Trigonal Ta2Ru7Co from first principles

This crystal was modelled from Mo2Ru7Co (P3m1; itself made from Ru by substitution) by replacing Mo by Ta.

Method
The DFT code relaxed the cell in r2SCAN, with the DFT code's soft PAW datasets, plane waves to 500 eV, Gaussian smearing of 0.1 eV. A copy was also relaxed with the hybrid HSE06.

Computing times, on virtual CPUs of a shared AMD EPYC server
Method | k-points | One run
r2SCAN | 13×13×2 | 3.4 min on 1 CPU
r2SCAN (second run) | 13×13×2 | 3.7 min on 2 CPUs
HSEsol | 12×12×2 | 69 s on 16 CPUs
HSE06 | 12×12×2 | 97 s on 16 CPUs
One run is the wall time to compute the 10-atom cell from scratch, at fixed geometry with those k-points, plus any analysis of its bands, orbitals and charges, which differs between methods.

r2SCAN tends to overstate a metal's moments. HSE06 tends to make a metal's bands too wide and its moments too large, so a GGA is often nearer to measurement. The density of states is a broadened average over interpolated bands, and can be 20% or more from the value at the Fermi level itself. Bulk Ta2Ru7Co was computed with parallel spins. At its relaxed geometry under PBEsol, one antiparallel start ends within 15 meV per magnetic atom, so the true order is left open. That test may not hold for r2SCAN, which finds much larger moments.

Properties
Property | Method and value
Formation energy (eV/atom) | r2SCAN gives 0.083
Spin moment per atom (μB) | r2SCAN gives 0.14, HSE06 gives 0.22
Volume per atom (Å³) | r2SCAN gives 14.16
Density of states at E_F (states/eV per atom) | r2SCAN gives 0.86, HSE06 gives 0.61

It has no band gap in r2SCAN, and the states at the Fermi level are mainly Ru d. It has none in HSEsol or HSE06 either.

Stability
At 0 K, the machine-learned potential PET-OMat-S finds no imaginary vibration in a supercell of 40 atoms. In r2SCAN it is unstable against its elements.

Structure
data_Ta2Ru7Co
_symmetry_space_group_name_H-M 'P3m1'
_symmetry_Int_Tables_number 156
_cell_length_a 2.743
_cell_length_b 2.743
_cell_length_c 21.73
_cell_angle_alpha 90
_cell_angle_beta 90
_cell_angle_gamma 120
loop_
_atom_site_label
_atom_site_fract_x
_atom_site_fract_y
_atom_site_fract_z
Co1 0.3333 0.6667 0.6559
Ta1 0.3333 0.6667 0.0491
Ta2 0.6667 0.3333 0.5546
Ru1 0.6667 0.3333 0.1572
Ru2 0.3333 0.6667 0.2539
Ru3 0.6667 0.3333 0.35
Ru4 0.3333 0.6667 0.4465
Ru5 0.6667 0.3333 0.7485
Ru6 0.3333 0.6667 0.8437
Ru7 0.6667 0.3333 0.9405